Relaxed structures: MnCoGe

In MnCoGe, every Mn atom was replaced by Ti, Nb or Hf. Each began in the structure of MnCoGe, and the atoms and the lattice relaxed within its symmetry.

NbCoGe (Pnma), held on the lattice of MnCoGe, relaxed in r2SCAN (VASP):
{"group": "Pnma", "cell": {"a": 5.914, "b": 3.823, "c": 6.891}, "sites": [["Co", "4c", 0.1449, 0.25, 0.4405], ["Ge", "4c", 0.2333, 0.75, 0.6159], ["Nb", "4c", 0.0182, 0.25, 0.8095]]}

NbCoGe (Pnma), held on the lattice of MnCoGe, relaxed in PBEsol (VASP):
{"group": "Pnma", "cell": {"a": 5.706, "b": 3.72, "c": 6.987}, "sites": [["Co", "4c", 0.1495, 0.25, 0.4404], ["Ge", "4c", 0.2349, 0.75, 0.6183], ["Nb", "4c", 0.0256, 0.25, 0.812]]}
